Relaxed structures: HfTiN

One point defect at a time was put into HfTiN: N vacancy (next to 2 Hf and 4 Ti); Ti-on-Hf antisite. The perfect cell has 24 atoms. Its lattice was held, and the atoms relaxed.

HfTiN (Cmmm), relaxed in r2SCAN (VASP):
{"group": "Cmmm", "cell": {"a": 7.021, "b": 7.499, "c": 3.142}, "sites": [["Hf", "4i", 0, 0.2917, 0], ["N", "2a", 0, 0, 0], ["N", "2c", 0, 0.5, 0.5], ["Ti", "4h", 0.1989, 0, 0.5]]}

A neutral N vacancy (next to 2 Hf and 4 Ti) in HfTiN (Cmmm), 24-atom cell, relaxed in r2SCAN (VASP):
{"group": "Immm", "cell": {"a": 7.021, "b": 7.499, "c": 12.567}, "sites": [["Hf", "4g", 0, 0.2859, 0], ["Hf", "4h", 0, 0.2955, 0.5], ["Hf", "8l", 0, 0.2912, 0.2485], ["N", "2c", 0, 0, 0.5], ["N", "4i", 0, 0, 0.2544], ["N", "4j", 0, 0.5, 0.1226], ["N", "4j", 0, 0.5, 0.3741], ["Ti", "8m", 0.1987, 0, 0.3749], ["Ti", "8m", 0.2026, 0, 0.1327]]}

A neutral Ti-on-Hf antisite in HfTiN (Cmmm), 24-atom cell, relaxed in r2SCAN (VASP):
{"group": "Imm2", "cell": {"a": 7.021, "b": 12.567, "c": 7.499}, "sites": [["Hf", "2a", 0, 0, 0.2923], ["Hf", "2a", 0, 0, 0.7086], ["Hf", "2b", 0, 0.5, 0.292], ["Hf", "4d", 0, 0.2509, 0.7081], ["Hf", "4d", 0, 0.2509, 0.292], ["N", "2a", 0, 0, 0.0011], ["N", "2b", 0, 0.5, 0.9919], ["N", "4d", 0, 0.1254, 0.5008], ["N", "4d", 0, 0.2506, 0.9999], ["N", "4d", 0, 0.3773, 0.5038], ["Ti", "2b", 0, 0.5, 0.705], ["Ti", "8e", 0.1985, 0.3763, 0.9964], ["Ti", "8e", 0.1997, 0.1246, 0.0035]]}
